Tetragonal Y2CdZn from first principles

Y2CdZn was modelled from Y2AgZn (P4/mmm) by replacing Ag by Cd.

r2SCAN: meta-GGA DFT (our DFT code), gave the structure
PBEsol: plane-wave DFT (our DFT code), relaxed for itself

Computing times, on virtual CPUs of a shared AMD EPYC server
Method | k-points | One run
r2SCAN (our DFT code) | 11×11×5 | 34 s on 1 CPU
PBEsol (our DFT code) | 11×11×5 | 17 s on 1 CPU
rSCAN (VASP) | 11×11×5 | not given
rMS-RPBEl (VASP) | 11×11×5 | not given
HSE06 (our DFT code) | 9×9×4 | 30 s on 4 CPUs
HSE12s (our DFT code) | 9×9×4 | 27 s on 4 CPUs
One run is the wall time to compute the 4-atom cell from scratch, at fixed geometry with those k-points, plus any analysis of its bands, orbitals and charges, which differs between methods.

The plasma energy is the unscreened one, from the bands' slopes on the Fermi surface, which was sampled on a fine grid of its own, and not on the k-mesh. It is not the plasmon's energy, which is shifted by transitions between bands. Among metals that have been measured, Drude fits to optical data mostly come within 10% of such values for simple and noble metals. They are up to about 40% lower for transition metals and their compounds, and lower still for strongly correlated ones. The mean over directions is a root mean square. The resistivity is only the part that phonons cause in a perfect, ordered crystal, by the Boltzmann equation with harmonic phonons and no thermal expansion. In tests, half of 74 compounds measured 1.1 to 2 times r2SCAN's value, or 1.2 to 2.1 times PBEsol's, in part from their defects. A quarter measured more, carbides often several times as much, and a few about a third less than was computed. With a mean free path under about 3 nm a real metal's resistivity begins to saturate. That is left out, and may be why PBEsol puts titanium's and vanadium's about 25% high. Vanadium's is 60% high in r2SCAN, which makes its coupling too strong. The mean over directions is the inverse of the mean conductivity, and is near a polycrystal's value.

Tetragonal, P4/mmm (No. 123), with a = 3.640 Å, c = 7.342 Å
Zn 1d (1/2, 1/2, 1/2)
Y 2g (0, 0, 0.266)
Cd 1c (1/2, 1/2, 0)

Method | Formation energy (eV/atom) | Volume per atom (Å³) | Resistivity from phonons at 300 K (mean over directions), in μΩ cm | Drude plasma energy (mean over directions), in eV
r2SCAN | −0.407 | 24.32 | 49.3 | 3.60
PBEsol | −0.366 | 23.41 | 84.3 | 3.12

It has no band gap in r2SCAN, and the states at the Fermi level are mainly Y d. It has none in HSE06 or HSE12s either.

At 0 K, r2SCAN finds no imaginary vibration in a supercell of 128 atoms.